Relaxed structures: Sc2Ni

In Sc2Ni, one Ni atom in 8 was replaced by Fe or Co. All runs used one cell of 24 atoms, in which the atoms and the lattice relaxed.

Sc2Ni (Fd-3m), relaxed in r2SCAN:
{"group": "Fd-3m", "origin": 2, "cell": {"a": 12.065}, "sites": [["Ni", "32e", 0.0399, 0.0399, 0.2101], ["Sc", "16c", 0, 0, 0], ["Sc", "48f", 0.0613, 0.375, 0.875]]}

Sc2Ni (Fd-3m), relaxed in PBEsol:
{"group": "Fd-3m", "origin": 2, "cell": {"a": 11.935}, "sites": [["Ni", "32e", 0.0393, 0.0393, 0.2107], ["Sc", "16c", 0, 0, 0], ["Sc", "48f", 0.0612, 0.375, 0.875]]}

Sc2Ni (Fd-3m), relaxed in r2SCAN+rVV10:
{"group": "Fd-3m", "origin": 2, "cell": {"a": 12.024}, "sites": [["Ni", "32e", 0.0402, 0.0402, 0.2098], ["Sc", "16c", 0, 0, 0], ["Sc", "48f", 0.0613, 0.375, 0.875]]}

Fe substituting for Ni in Sc2Ni (Fd-3m), 1 in 8, relaxed in r2SCAN:
{"group": "R3m", "cell": {"a": 8.486, "c": 21.033}, "sites": [["Fe", "3a", 0, 0, 0.1628], ["Ni", "3a", 0, 0, 0.5849], ["Ni", "9b", 0.1105, 0.2209, 0.4721], ["Ni", "9b", 0.2207, 0.4414, 0.9446], ["Sc", "3a", 0, 0, 0.3737], ["Sc", "9b", 0.0027, 0.5013, 0.8748], ["Sc", "9b", 0.0825, 0.5412, 0.4783], ["Sc", "9b", 0.0895, 0.5447, 0.7303], ["Sc", "9b", 0.2092, 0.4183, 0.3544], ["Sc", "9b", 0.2092, 0.4184, 0.605]]}

Fe substituting for Ni in Sc2Ni (Fd-3m), 1 in 8, relaxed in PBEsol:
{"group": "R3m", "cell": {"a": 8.399, "c": 20.788}, "sites": [["Fe", "3a", 0, 0, 0.1614], ["Ni", "3a", 0, 0, 0.5844], ["Ni", "9b", 0.1104, 0.5552, 0.139], ["Ni", "9b", 0.2195, 0.4389, 0.9455], ["Sc", "3a", 0, 0, 0.3746], ["Sc", "9b", 0.0052, 0.5026, 0.8749], ["Sc", "9b", 0.0829, 0.5414, 0.478], ["Sc", "9b", 0.0892, 0.5446, 0.73], ["Sc", "9b", 0.209, 0.418, 0.6047], ["Sc", "9b", 0.209, 0.4181, 0.3544]]}

Fe substituting for Ni in Sc2Ni (Fd-3m), 1 in 8, relaxed in r2SCAN+rVV10:
{"group": "R3m", "cell": {"a": 8.458, "c": 20.963}, "sites": [["Fe", "3a", 0, 0, 0.163], ["Ni", "3a", 0, 0, 0.5847], ["Ni", "9b", 0.1104, 0.2208, 0.4723], ["Ni", "9b", 0.221, 0.4421, 0.9447], ["Sc", "3a", 0, 0, 0.374], ["Sc", "9b", 0.0029, 0.5014, 0.8748], ["Sc", "9b", 0.0825, 0.5413, 0.4783], ["Sc", "9b", 0.0893, 0.5447, 0.7301], ["Sc", "9b", 0.2091, 0.4182, 0.3543], ["Sc", "9b", 0.2091, 0.4183, 0.6049]]}

Co substituting for Ni in Sc2Ni (Fd-3m), 1 in 8, relaxed in r2SCAN:
{"group": "R3m", "cell": {"a": 8.498, "c": 20.973}, "sites": [["Co", "3a", 0, 0, 0.1605], ["Ni", "3a", 0, 0, 0.5835], ["Ni", "9b", 0.1072, 0.5536, 0.1406], ["Ni", "9b", 0.2216, 0.4433, 0.9467], ["Sc", "3a", 0, 0, 0.3777], ["Sc", "9b", 0.0064, 0.5032, 0.8747], ["Sc", "9b", 0.0844, 0.5422, 0.4777], ["Sc", "9b", 0.0886, 0.5443, 0.7288], ["Sc", "9b", 0.2088, 0.4177, 0.6038], ["Sc", "9b", 0.209, 0.4179, 0.3537]]}

Co substituting for Ni in Sc2Ni (Fd-3m), 1 in 8, relaxed in PBEsol:
{"group": "R3m", "cell": {"a": 8.35, "c": 21.14}, "sites": [["Co", "3a", 0, 0, 0.1444], ["Ni", "3a", 0, 0, 0.5809], ["Ni", "9b", 0.1013, 0.5507, 0.1479], ["Ni", "9b", 0.2179, 0.1089, 0.2895], ["Sc", "3a", 0, 0, 0.3901], ["Sc", "9b", 0.0329, 0.5165, 0.8746], ["Sc", "9b", 0.0866, 0.5433, 0.4736], ["Sc", "9b", 0.0882, 0.5441, 0.7256], ["Sc", "9b", 0.207, 0.414, 0.6003], ["Sc", "9b", 0.2084, 0.4168, 0.3501]]}

Co substituting for Ni in Sc2Ni (Fd-3m), 1 in 8, relaxed in r2SCAN+rVV10:
{"group": "R3m", "cell": {"a": 8.47, "c": 20.904}, "sites": [["Co", "3a", 0, 0, 0.1617], ["Ni", "3a", 0, 0, 0.584], ["Ni", "9b", 0.1091, 0.5545, 0.1398], ["Ni", "9b", 0.2212, 0.4424, 0.9458], ["Sc", "3a", 0, 0, 0.3763], ["Sc", "9b", 0.0048, 0.5024, 0.8748], ["Sc", "9b", 0.0841, 0.5421, 0.4781], ["Sc", "9b", 0.0882, 0.5441, 0.7292], ["Sc", "9b", 0.209, 0.4179, 0.6042], ["Sc", "9b", 0.209, 0.418, 0.3541]]}
